Relaxed structures: Ag2SnSe3

One point defect at a time was put into Ag2SnSe3: Se vacancy (next to 2 Ag and 2 Sn); Se vacancy (next to 3 Ag and 1 Sn); Se interstitial. The perfect cell has 36 atoms. Its lattice was held, and the atoms relaxed.

Ag2SnSe3 (Cm), relaxed in r2SCAN+D3(BJ)-ATM:
{"group": "Cm", "cell": {"a": 7.41, "b": 12.717, "c": 7.002, "beta": 90.0}, "sites": [["Ag", "4b", 0.1548, 0.1623, 0.5014], ["Ag", "4b", 0.3451, 0.3375, 0.0013], ["Se", "2a", 0.1633, 0.5, 0.8514], ["Se", "2a", 0.337, 0, 0.3514], ["Se", "4b", 0.1778, 0.1666, 0.8744], ["Se", "4b", 0.3221, 0.3334, 0.3744], ["Sn", "2a", 0.1693, 0.5, 0.4742], ["Sn", "2a", 0.3309, 0, 0.9742]]}

A neutral Se vacancy (next to 2 Ag and 2 Sn) in Ag2SnSe3 (Cm), 36-atom cell, relaxed in r2SCAN:
35
Lattice="6.3999 -3.7235 -7.03 -6.3999 -3.7235 -7.03 0 7.4471 -7.03" pbc="T T T"
Se 0 -2.469 -18.623
Se 0 -4.991 -15.083
Se -2.106 -1.462 -15.135
Se 2.106 -1.462 -15.135
Se -4.266 2.406 -14.929
Se 4.266 2.406 -14.929
Sn 0 -2.517 -14.214
Ag -2.525 0.702 -13.852
Ag 2.525 0.702 -13.852
Se 0 4.902 -11.764
Se 0 -2.335 -11.612
Se -2.036 -5.856 -11.395
Se 2.036 -5.856 -11.395
Se -4.31 -2.435 -11.419
Se 4.31 -2.435 -11.419
Se -2.163 1.349 -11.373
Se 2.163 1.349 -11.373
Sn 0 2.514 -10.791
Ag -4.287 2.827 -10.734
Ag 4.287 2.827 -10.734
Ag -2.175 -1.164 -10.463
Ag 2.175 -1.164 -10.463
Sn 0 -4.686 -10.345
Se 0 2.532 -8.121
Se -2.064 -1.307 -7.854
Se 2.064 -1.307 -7.854
Sn 0 -2.775 -7.529
Sn 0 4.985 -7.203
Ag -4.227 -2.542 -6.993
Ag 4.227 -2.542 -6.993
Ag -2.096 1.224 -7.009
Ag 2.096 1.224 -7.009
Sn 0 2.493 -3.68
Ag -2 -1.255 -3.526
Ag 2 -1.255 -3.526

A neutral Se vacancy (next to 2 Ag and 2 Sn) in Ag2SnSe3 (Cm), 36-atom cell, relaxed in PBEsol:
35
Lattice="6.3255 -3.6685 -6.9701 -6.3255 -3.6685 -6.9701 0 7.3366 -6.9698" pbc="T T T"
Se 0 -2.373 -18.448
Se -2.103 -1.391 -15.021
Se 2.103 -1.391 -15.021
Se 0 -4.94 -14.931
Se -4.179 2.417 -14.844
Se 4.179 2.417 -14.844
Sn 0 -2.456 -14.065
Ag -2.52 0.74 -13.738
Ag 2.52 0.74 -13.738
Se 0 4.885 -11.612
Se 0 -2.308 -11.456
Se -2.029 -5.838 -11.369
Se 2.029 -5.838 -11.369
Se -4.224 -2.435 -11.324
Se 4.224 -2.435 -11.324
Se -2.157 1.255 -11.267
Se 2.157 1.255 -11.267
Sn 0 2.466 -10.691
Ag -4.216 2.729 -10.65
Ag 4.216 2.729 -10.65
Ag -2.137 -1.212 -10.334
Ag 2.137 -1.212 -10.334
Sn 0 -4.691 -10.234
Se 0 2.462 -8.016
Se -2.044 -1.217 -7.767
Se 2.044 -1.217 -7.767
Sn 0 -2.741 -7.419
Sn 0 4.944 -7.154
Ag -4.163 -2.464 -6.996
Ag 4.163 -2.464 -6.996
Ag -2.091 1.278 -6.926
Ag 2.091 1.278 -6.926
Sn 0 2.458 -3.654
Ag -2.032 -1.275 -3.514
Ag 2.032 -1.275 -3.514

A neutral Se vacancy (next to 2 Ag and 2 Sn) in Ag2SnSe3 (Cm), 36-atom cell, relaxed in r2SCAN+D3(BJ)-ATM:
35
Lattice="6.3585 -3.7049 -7.0025 -6.3585 -3.7049 -7.0025 0 7.4098 -7.0025" pbc="T T T"
Se 0 -2.451 -18.551
Se -2.091 -1.461 -15.1
Se 2.091 -1.461 -15.1
Se 0 -4.978 -15.023
Se -4.222 2.391 -14.867
Se 4.222 2.391 -14.867
Sn 0 -2.512 -14.155
Ag -2.472 0.693 -13.809
Ag 2.472 0.693 -13.809
Se 0 4.884 -11.698
Se 0 -2.325 -11.562
Se -2.035 -5.817 -11.366
Se 2.035 -5.817 -11.366
Se -4.272 -2.421 -11.373
Se 4.272 -2.421 -11.373
Se -2.154 1.337 -11.336
Se 2.154 1.337 -11.336
Sn 0 2.498 -10.742
Ag -4.262 2.82 -10.715
Ag 4.262 2.82 -10.715
Ag -2.153 -1.154 -10.407
Ag 2.153 -1.154 -10.407
Sn 0 -4.681 -10.3
Se 0 2.511 -8.084
Se -2.047 -1.294 -7.809
Se 2.047 -1.294 -7.809
Sn 0 -2.775 -7.467
Sn 0 4.961 -7.177
Ag -4.201 -2.534 -6.974
Ag 4.201 -2.534 -6.974
Ag -2.089 1.227 -6.976
Ag 2.089 1.227 -6.976
Sn 0 2.482 -3.665
Ag -1.979 -1.238 -3.497
Ag 1.979 -1.238 -3.497

A neutral Se vacancy (next to 2 Ag and 2 Sn) in Ag2SnSe3 (Cm), 36-atom cell, relaxed in HSE06:
35
Lattice="6.4371 -3.7421 -7.0281 -6.4371 -3.7421 -7.0281 0 7.4841 -7.0281" pbc="T T T"
Se 0 -2.519 -18.631
Se 0 -4.966 -15.093
Se -2.127 -1.463 -15.051
Se 2.127 -1.463 -15.051
Se -4.331 2.428 -14.921
Se 4.331 2.428 -14.921
Sn 0 -2.51 -14.223
Ag -2.539 0.77 -13.854
Ag 2.539 0.77 -13.854
Se 0 4.87 -11.863
Se 0 -2.348 -11.623
Se -4.362 -2.434 -11.438
Se 4.362 -2.434 -11.438
Se -2.17 1.392 -11.359
Se 2.17 1.392 -11.359
Se -2.035 -5.888 -11.279
Se 2.035 -5.888 -11.279
Sn 0 2.53 -10.813
Ag -4.357 2.807 -10.649
Ag 4.357 2.807 -10.649
Ag -2.211 -1.148 -10.519
Ag 2.211 -1.148 -10.519
Sn 0 -4.658 -10.356
Se 0 2.572 -8.151
Se -2.107 -1.392 -7.895
Se 2.107 -1.392 -7.895
Sn 0 -2.768 -7.645
Sn 0 5.001 -7.209
Ag -2.053 1.14 -7.05
Ag 2.053 1.14 -7.05
Ag -4.314 -2.557 -6.901
Ag 4.314 -2.557 -6.901
Sn 0 2.5 -3.69
Ag -1.964 -1.237 -3.545
Ag 1.964 -1.237 -3.545

A neutral Se vacancy (next to 3 Ag and 1 Sn) in Ag2SnSe3 (Cm), 36-atom cell, relaxed in r2SCAN:
35
Lattice="6.3999 -3.7235 -7.03 -6.3999 -3.7235 -7.03 0 7.4471 -7.03" pbc="T T T"
Se -0.027 -2.521 -18.575
Se 0.036 2.548 -15.395
Se -0.151 -4.857 -15.037
Se -2.231 -1.285 -14.996
Se 4.238 2.385 -15.014
Se 2.054 -1.244 -14.949
Se -4.377 2.645 -14.679
Ag -2.107 1.275 -14.452
Sn -0.101 -2.355 -14.207
Ag 1.919 1.317 -14.034
Se -1.937 1.277 -11.694
Se 0.312 4.869 -11.651
Se -0.202 -2.556 -11.621
Se 4.254 -2.462 -11.459
Se -2.062 -6.037 -11.423
Se 2.184 1.22 -11.438
Se -4.313 -2.362 -11.337
Sn 0.356 -5.173 -11.204
Ag 1.933 -1.322 -10.655
Sn 0.095 2.432 -10.744
Ag 4.272 2.664 -10.614
Ag -4.069 1.729 -10.359
Ag -2.243 -0.966 -10.327
Se 0.014 2.53 -8.081
Se 2.014 -1.257 -8.004
Se -2.269 -1.421 -7.709
Sn -0.025 -2.538 -7.282
Sn -0.048 4.997 -7.178
Ag -2.142 1.165 -7.121
Ag 4.079 -2.606 -6.986
Ag 2.076 1.143 -6.916
Ag -4.568 -2.344 -6.534
Sn -0.075 2.457 -3.631
Ag -1.366 -1.016 -3.407
Ag 2.322 -1.047 -3.239

A neutral Se vacancy (next to 3 Ag and 1 Sn) in Ag2SnSe3 (Cm), 36-atom cell, relaxed in PBEsol:
35
Lattice="6.3255 -3.6685 -6.9701 -6.3255 -3.6685 -6.9701 0 7.3366 -6.9698" pbc="T T T"
Se -0.008 -2.442 -18.36
Se -2.096 1.362 -18.246
Se 0.043 2.47 -15.277
Se -0.206 -4.811 -14.862
Se -2.226 -1.218 -14.899
Se 4.191 2.429 -14.873
Se 2.089 -1.224 -14.823
Se -4.277 2.636 -14.574
Ag -2.066 1.286 -14.299
Sn -0.095 -2.293 -14.065
Ag 1.952 1.302 -13.992
Se -1.946 1.224 -11.622
Se -0.212 -2.493 -11.469
Se 0.318 4.805 -11.532
Se 4.166 -2.467 -11.352
Se 2.194 1.146 -11.42
Se -4.242 -2.362 -11.274
Sn 0.353 -5.128 -11.158
Sn 0.105 2.349 -10.646
Ag 1.916 -1.31 -10.537
Ag 4.198 2.565 -10.544
Ag -2.227 -0.989 -10.276
Ag -4.014 1.641 -10.245
Se -0.002 2.446 -7.977
Se 2.028 -1.193 -7.937
Se -2.27 -1.36 -7.684
Sn -0.024 -2.495 -7.229
Sn -0.032 4.931 -7.094
Ag -2.096 1.159 -7.01
Ag 4.013 -2.518 -6.864
Ag 2.058 1.192 -6.882
Ag -4.53 -2.268 -6.583
Sn -0.08 2.408 -3.584
Ag -1.295 -0.996 -3.338
Ag 2.191 -1.045 -3.223

A neutral Se vacancy (next to 3 Ag and 1 Sn) in Ag2SnSe3 (Cm), 36-atom cell, relaxed in r2SCAN+D3(BJ)-ATM:
35
Lattice="6.3585 -3.7049 -7.0025 -6.3585 -3.7049 -7.0025 0 7.4098 -7.0025" pbc="T T T"
Se -0.023 -2.519 -18.502
Se 0.023 2.524 -15.336
Se -0.098 -4.849 -14.973
Se 4.182 2.381 -14.972
Se -2.25 -1.295 -14.928
Se 2.028 -1.22 -14.899
Se -4.384 2.68 -14.594
Ag -2.162 1.27 -14.474
Sn -0.112 -2.352 -14.156
Ag 1.9 1.319 -13.964
Se -1.922 1.297 -11.698
Se -0.234 -2.54 -11.573
Se 0.348 4.857 -11.603
Se -2.028 -6.027 -11.392
Se 4.216 -2.467 -11.448
Se 2.187 1.202 -11.388
Se -4.271 -2.362 -11.27
Sn 0.371 -5.131 -11.13
Sn 0.104 2.422 -10.712
Ag 1.914 -1.338 -10.641
Ag 4.265 2.635 -10.554
Ag -2.246 -0.896 -10.277
Ag -4.022 1.739 -10.326
Se 0.019 2.516 -8.056
Se 2.008 -1.246 -7.997
Se -2.268 -1.436 -7.676
Sn -0.015 -2.524 -7.249
Ag -2.138 1.152 -7.143
Sn -0.073 4.975 -7.15
Ag 4.087 -2.561 -6.989
Ag 2.033 1.113 -6.852
Ag -4.484 -2.322 -6.356
Sn -0.084 2.427 -3.614
Ag -1.394 -1.046 -3.424
Ag 2.381 -1.05 -3.181

A neutral Se interstitial in Ag2SnSe3 (Cm), 36-atom cell, relaxed in r2SCAN:
37
Lattice="6.3999 -3.7235 -7.03 -6.3999 -3.7235 -7.03 0 7.4471 -7.03" pbc="T T T"
Se 2.164 1.065 -18.359
Se -2.097 -1.383 -15.564
Se -0.012 -4.972 -15.168
Se 4.364 2.321 -15.101
Se 2.276 -1.516 -14.977
Se -4.272 2.356 -14.952
Se 0.037 2.304 -14.828
Sn -0.017 -2.427 -14.559
Ag -2.222 0.822 -14.218
Ag 2.285 0.963 -14.197
Se -0.97 -2.096 -12.221
Se 6.224 1.194 -11.674
Se -4.297 -2.282 -11.559
Se -2.152 1.453 -11.63
Se 0.016 4.964 -11.589
Se 2.081 1.357 -11.542
Se -2.015 -5.615 -11.409
Se 4.116 -2.262 -11.293
Ag 4.084 3.015 -11.189
Sn -0.039 2.496 -10.76
Se 0.757 -2.573 -10.73
Ag -4.444 2.23 -10.54
Sn 0.23 -5.084 -10.406
Ag -2.547 -0.669 -10.22
Ag 2.517 -0.425 -9.77
Se -0.049 2.385 -8.104
Se -2.155 -1.512 -7.819
Se 2.337 -1.484 -7.446
Sn 0.033 4.864 -7.267
Sn 0.071 -2.571 -7.238
Ag 2.264 1.227 -7.235
Ag -4.49 -2.634 -6.903
Ag -2.037 0.887 -6.795
Ag 4.611 -2.961 -6.726
Ag -2.163 -1.103 -3.754
Sn -0.048 2.44 -3.742
Ag 1.959 -0.972 -3.476

A neutral Se interstitial in Ag2SnSe3 (Cm), 36-atom cell, relaxed in PBEsol:
37
Lattice="6.3255 -3.6685 -6.9701 -6.3255 -3.6685 -6.9701 0 7.3366 -6.9698" pbc="T T T"
Se -2.064 -1.51 -15.496
Se 0.064 -5.002 -14.957
Se 4.224 2.274 -14.96
Se -4.206 2.325 -14.883
Se 2.274 -1.446 -14.845
Se -0.091 2.183 -14.696
Sn 0.015 -2.45 -14.342
Ag -2.314 0.665 -14.203
Ag 2.142 0.991 -14.032
Se -0.951 -2.022 -11.993
Se -2.131 1.405 -11.67
Se -4.217 -2.3 -11.466
Se 6.173 1.22 -11.515
Se -2.001 -5.496 -11.41
Se 2.14 1.365 -11.439
Se -4.115 4.636 -11.249
Se 4.018 -2.274 -11.102
Ag 4.113 3.012 -11.137
Sn -0.037 2.476 -10.698
Se 0.779 -2.521 -10.485
Ag -4.292 2.103 -10.427
Sn 0.249 -5.087 -10.319
Ag -2.623 -0.602 -10.173
Ag 2.561 -0.354 -9.64
Se -0.064 2.322 -8.016
Se -2.187 -1.29 -7.766
Sn 0.019 -2.52 -7.347
Se 2.297 -1.373 -7.341
Sn 0.006 4.807 -7.182
Ag 2.213 1.33 -7.127
Ag 4.478 -2.847 -6.797
Ag -4.271 -2.626 -6.849
Ag -1.993 1.052 -6.649
Se 0 -2.407 -4.603
Ag -2.1 -1.153 -3.669
Sn -0.042 2.387 -3.663
Ag 1.933 -1.057 -3.499

A neutral Se interstitial in Ag2SnSe3 (Cm), 36-atom cell, relaxed in r2SCAN+D3(BJ)-ATM:
37
Lattice="6.3585 -3.7049 -7.0025 -6.3585 -3.7049 -7.0025 0 7.4098 -7.0025" pbc="T T T"
Se 2.16 0.978 -18.235
Se -2.071 -1.391 -15.556
Se 0.004 -4.953 -15.1
Se 4.331 2.329 -15.063
Se -4.246 2.364 -14.917
Se 2.343 -1.644 -14.81
Se 0.106 2.265 -14.773
Sn -0.019 -2.416 -14.488
Ag -2.198 0.826 -14.261
Ag 2.334 0.861 -14.187
Se -0.955 -2.047 -12.15
Se -2.123 1.564 -11.695
Se 6.214 1.219 -11.637
Se -4.231 -2.209 -11.516
Se 2.071 1.365 -11.538
Se 0.028 4.986 -11.549
Se -1.997 -5.563 -11.376
Se 4.052 -2.179 -11.181
Ag 4.076 3.012 -11.211
Se 0.815 -2.57 -10.733
Sn -0.019 2.523 -10.717
Sn 0.249 -5.065 -10.374
Ag -4.358 2.102 -10.38
Ag -2.522 -0.485 -10.214
Ag 2.415 -0.306 -9.668
Se -0.152 2.372 -8.09
Se -2.138 -1.674 -7.961
Se 2.316 -1.379 -7.374
Sn 0.031 4.835 -7.262
Sn 0.113 -2.576 -7.209
Ag 2.191 1.386 -7.195
Ag -4.464 -2.618 -6.812
Ag 4.551 -2.899 -6.747
Ag -2.291 0.35 -6.441
Ag -2.184 -1.071 -3.782
Sn -0.034 2.455 -3.728
Ag 1.963 -0.915 -3.481

A neutral Se interstitial in Ag2SnSe3 (Cm), 36-atom cell, relaxed in HSE06:
37
Lattice="6.4371 -3.7421 -7.0281 -6.4371 -3.7421 -7.0281 0 7.4841 -7.0281" pbc="T T T"
Se 2.181 1.131 -18.356
Se -2.152 -1.367 -15.462
Se 0.079 -4.933 -15.204
Se 2.194 -1.449 -14.991
Se -4.331 2.368 -14.972
Se 4.353 2.363 -14.978
Se 0.017 2.36 -14.845
Sn -0.057 -2.412 -14.553
Ag -2.238 0.908 -14.186
Ag 2.233 1.004 -14.105
Se -1.036 -2.252 -12.224
Se 6.342 1.162 -11.679
Se -2.122 1.392 -11.564
Se 0.016 4.947 -11.602
Se -4.328 -2.323 -11.507
Se 2.085 1.368 -11.472
Se -2.002 -5.807 -11.441
Se 4.202 -2.343 -11.305
Ag 4.218 2.878 -11.092
Sn -0.036 2.504 -10.757
Se 0.691 -2.667 -10.731
Ag -4.4 2.336 -10.588
Sn 0.188 -5.161 -10.423
Ag -2.532 -0.766 -10.197
Ag 2.549 -0.616 -9.921
Se -0.059 2.472 -8.115
Se -2.136 -1.446 -7.748
Se 2.259 -1.405 -7.478
Sn 0.012 4.931 -7.272
Sn 0.052 -2.573 -7.245
Ag 2.212 1.294 -7.166
Ag 4.615 -2.718 -6.968
Ag -4.427 -2.669 -6.92
Ag -2.103 1.052 -6.881
Sn -0.039 2.443 -3.76
Ag -2.122 -1.17 -3.6
Ag 2.058 -1.066 -3.54
